Relaxed structures: BaSrPt2Ga2

Films of BaSrPt2Ga2 with (11-20) faces were cut to different thicknesses. Each has the bulk's composition, and bare surfaces. The in-plane lattice was held at the bulk's, and all atoms relaxed.

BaSrPt2Ga2 (P-3m1), relaxed in PBEsol:
{"group": "P-3m1", "cell": {"a": 4.348, "c": 8.942}, "sites": [["Ba", "1a", 0, 0, 0], ["Ga", "2d", "1/3", "2/3", 0.2631], ["Pt", "2d", "1/3", "2/3", 0.7376], ["Sr", "1b", 0, 0, 0.5]]}

The (11-20) surface of BaSrPt2Ga2 (P-3m1), 4.4 Å film, relaxed in r2SCAN:
12
Lattice="9.3079 0 0 0 7.5296 0 0 0 15.1798" pbc="T T F"
Ga 3.191 0 6.119
Ga 6.117 0 6.119
Sr 4.654 3.765 6.146
Ba 0 3.765 6.964
Pt 2.624 1.882 7.59
Pt 6.684 1.882 7.59
Pt 2.624 5.647 7.59
Pt 6.684 5.647 7.59
Ba 0 0 8.216
Sr 4.654 0 9.034
Ga 3.191 3.765 9.061
Ga 6.117 3.765 9.061

The (11-20) surface of BaSrPt2Ga2 (P-3m1), 4.4 Å film, relaxed in PBEsol:
12
Lattice="8.9422 0 0 0 7.5314 0 0 0 15.1798" pbc="T T F"
Ga 3.053 0 6.111
Ga 5.89 0 6.111
Sr 4.471 3.766 6.127
Ba 0 3.766 6.981
Pt 2.546 1.883 7.59
Pt 6.396 1.883 7.59
Pt 2.546 5.649 7.59
Pt 6.396 5.649 7.59
Ba 0 0 8.199
Sr 4.471 0 9.053
Ga 3.053 3.766 9.069
Ga 5.89 3.766 9.069

The (11-20) surface of BaSrPt2Ga2 (P-3m1), 6.5 Å film, relaxed in r2SCAN:
18
Lattice="9.3079 0 0 0 7.5296 0 0 0 17.3595" pbc="T T F"
Ba 0 3.765 6.271
Ga 6.889 1.148 6.527
Sr 4.654 3.765 6.546
Ga 2.419 6.381 6.527
Pt 2.394 1.297 6.744
Pt 6.914 6.233 6.744
Ba 0 0 8.68
Sr 4.654 0 8.68
Pt 6.846 2.392 8.68
Ga 2.348 2.712 8.68
Ga 6.96 4.817 8.68
Pt 2.462 5.138 8.68
Pt 2.394 1.297 10.616
Pt 6.914 6.233 10.616
Ga 6.889 1.148 10.833
Sr 4.654 3.765 10.813
Ga 2.419 6.381 10.833
Ba 0 3.765 11.089

The (11-20) surface of BaSrPt2Ga2 (P-3m1), 6.5 Å film, relaxed in PBEsol:
18
Lattice="8.9422 0 0 0 7.5314 0 0 0 17.3595" pbc="T T F"
Ba 0 3.766 6.308
Ga 6.599 1.145 6.509
Ga 2.343 6.386 6.509
Sr 4.471 3.766 6.55
Pt 2.313 1.298 6.737
Pt 6.629 6.234 6.737
Ba 0 0 8.68
Sr 4.471 0 8.68
Pt 6.605 2.398 8.68
Ga 2.245 2.702 8.68
Ga 6.697 4.829 8.68
Pt 2.337 5.133 8.68
Pt 2.313 1.298 10.622
Pt 6.629 6.234 10.622
Sr 4.471 3.766 10.809
Ga 6.599 1.145 10.85
Ga 2.343 6.386 10.85
Ba 0 3.766 11.051

The (11-20) surface of BaSrPt2Ga2 (P-3m1), 8.7 Å film, relaxed in r2SCAN:
24
Lattice="9.3079 0 0 0 7.5296 0 0 0 19.5393" pbc="T T F"
Ga 6.829 1.056 6.428
Ba 0 3.765 6.365
Ga 2.479 6.473 6.428
Sr 4.654 3.765 6.574
Pt 2.445 1.357 6.819
Pt 6.863 6.172 6.819
Ba 0 0 8.503
Pt 6.881 2.443 8.492
Pt 2.427 5.086 8.492
Sr 4.654 0 8.618
Ga 2.384 2.611 8.876
Ga 6.924 4.918 8.876
Ga 6.924 1.153 10.664
Ga 2.384 6.376 10.664
Sr 4.654 3.765 10.921
Pt 2.427 1.321 11.048
Ba 0 3.765 11.037
Pt 6.881 6.208 11.048
Pt 6.863 2.407 12.72
Pt 2.445 5.122 12.72
Sr 4.654 0 12.965
Ga 2.479 2.708 13.111
Ga 6.829 4.821 13.111
Ba 0 0 13.174

The (11-20) surface of BaSrPt2Ga2 (P-3m1), 8.7 Å film, relaxed in PBEsol:
24
Lattice="8.9422 0 0 0 7.5314 0 0 0 19.5393" pbc="T T F"
Ga 6.495 1.051 6.416
Ba 0 3.766 6.405
Ga 2.447 6.48 6.416
Sr 4.471 3.766 6.581
Pt 2.386 1.361 6.808
Pt 6.556 6.17 6.808
Ba 0 0 8.478
Pt 6.632 2.446 8.486
Pt 2.31 5.085 8.486
Sr 4.471 0 8.668
Ga 2.264 2.603 8.869
Ga 6.678 4.929 8.869
Ga 6.678 1.163 10.67
Ga 2.264 6.368 10.67
Sr 4.471 3.766 10.872
Pt 2.31 1.319 11.054
Ba 0 3.766 11.061
Pt 6.632 6.212 11.054
Pt 6.556 2.405 12.731
Pt 2.386 5.127 12.731
Sr 4.471 0 12.958
Ba 0 0 13.134
Ga 2.447 2.714 13.124
Ga 6.495 4.817 13.124

The (11-20) surface of BaSrPt2Ga2 (P-3m1), 10.9 Å film, relaxed in r2SCAN:
30
Lattice="9.3079 0 0 0 7.5296 0 0 0 21.7191" pbc="T T F"
Ba 0 3.765 6.302
Ga 6.853 1.16 6.515
Sr 4.654 3.765 6.532
Ga 2.454 6.37 6.515
Pt 2.445 1.287 6.704
Pt 6.863 6.243 6.704
Ba 0 0 8.58
Pt 6.86 2.452 8.645
Pt 2.448 5.078 8.645
Sr 4.654 0 8.663
Ga 2.421 2.593 8.711
Ga 6.887 4.937 8.711
Ga 6.895 1.208 10.86
Pt 2.424 1.319 10.86
Ba 0 3.765 10.86
Sr 4.654 3.765 10.86
Pt 6.884 6.211 10.86
Ga 2.413 6.321 10.86
Ga 2.421 2.593 13.008
Ga 6.887 4.937 13.008
Ba 0 0 13.139
Sr 4.654 0 13.057
Pt 6.86 2.452 13.074
Pt 2.448 5.078 13.074
Pt 2.445 1.287 15.015
Pt 6.863 6.243 15.015
Ga 6.853 1.16 15.204
Sr 4.654 3.765 15.187
Ga 2.454 6.37 15.204
Ba 0 3.765 15.417

The (11-20) surface of BaSrPt2Ga2 (P-3m1), 10.9 Å film, relaxed in PBEsol:
30
Lattice="8.9422 0 0 0 7.5314 0 0 0 21.7191" pbc="T T F"
Ba 0 3.766 6.368
Ga 6.54 1.137 6.492
Sr 4.471 3.766 6.532
Ga 2.403 6.395 6.492
Pt 2.376 1.301 6.715
Pt 6.566 6.23 6.715
Ba 0 0 8.575
Pt 6.602 2.454 8.627
Pt 2.34 5.078 8.627
Sr 4.471 0 8.694
Ga 2.331 2.592 8.731
Ga 6.611 4.939 8.731
Ga 6.638 1.228 10.86
Pt 2.325 1.295 10.86
Ba 0 3.766 10.86
Sr 4.471 3.766 10.86
Pt 6.617 6.236 10.86
Ga 2.304 6.304 10.86
Sr 4.471 0 13.025
Ga 2.331 2.592 12.989
Ga 6.611 4.939 12.989
Ba 0 0 13.144
Pt 6.602 2.454 13.092
Pt 2.34 5.078 13.092
Pt 2.376 1.301 15.004
Pt 6.566 6.23 15.004
Ga 6.54 1.137 15.227
Sr 4.471 3.766 15.188
Ga 2.403 6.395 15.227
Ba 0 3.766 15.351
